Computed properties of Mg6Ag2Ga (P-3m1)

The starting structure is a calculated one from the Alexandria database (agm005749776).

Method
Structure relaxed by r2SCAN in the program VASP. Relaxed separately: the machine-learned potential PET-MAD-S 1.6.

Computing times, on virtual CPUs of a shared Intel Xeon server
Method | k-points | One run
r2SCAN (VASP) | 8×8×4 | not given
r2SCAN (GPAW) | 8×8×4 | 9.5 min on 8 CPUs
revTPSS (VASP) | 8×8×4 | not given
HSE06 (VASP) | 8×8×4 | not given
PET-MAD-S 1.6 | n/a | under 1 s on 1 CPU
One run is the wall time to compute the 9-atom cell from scratch, at fixed geometry with those k-points, plus any analysis of its bands, orbitals and charges, which differs between methods. HSE06 (VASP) takes its exact exchange from every second k-point along each axis.

The density of states is a broadened average over interpolated bands, and can be 20% or more from the value at the Fermi level itself.

Properties
Formation energy (eV/atom): r2SCAN gives −0.113, PET-MAD-S 1.6 gives −0.104
Volume per atom (Å³): r2SCAN gives 19.32, PET-MAD-S 1.6 gives 19.41
Bulk modulus (GPa): PET-MAD-S 1.6 gives 54
Density of states at E_F (states/eV per atom): r2SCAN gives 0.27

It has no band gap in r2SCAN. It has none in HSE06 either.

Stability
At 0 K, PET-MAD-S 1.6 finds no imaginary vibration in a supercell of 72 atoms.

Structure
The crystal is trigonal, P-3m1 (No. 164), with a = 4.772 Å, c = 8.817 Å. Its sites are Mg 2c (0, 0, 0.313), 2d (1/3, 2/3, 0.097), 2d (1/3, 2/3, 0.442); Ga 1a (0, 0, 0); Ag 2d (2/3, 1/3, 0.241).